Relaxed structures: Sr2NbSnO6

In Sr2NbSnO6, every Sn atom was replaced by Zr or Pb. Each began in the structure of Sr2NbSnO6, and the atoms and the lattice relaxed within its symmetry.

Sr2NbPbO6 (P4/mmm), unstable to distortion according to a learned potential, relaxed in PBEsol (VASP):
{"group": "P4/mmm", "cell": {"a": 4.166, "c": 8.428}, "sites": [["Nb", "1d", 0.5, 0.5, 0.5], ["O", "2e", 0, 0.5, 0.5], ["O", "2f", 0, 0.5, 0], ["O", "2h", 0.5, 0.5, 0.2727], ["Pb", "1c", 0.5, 0.5, 0], ["Sr", "2g", 0, 0, 0.2479]]}
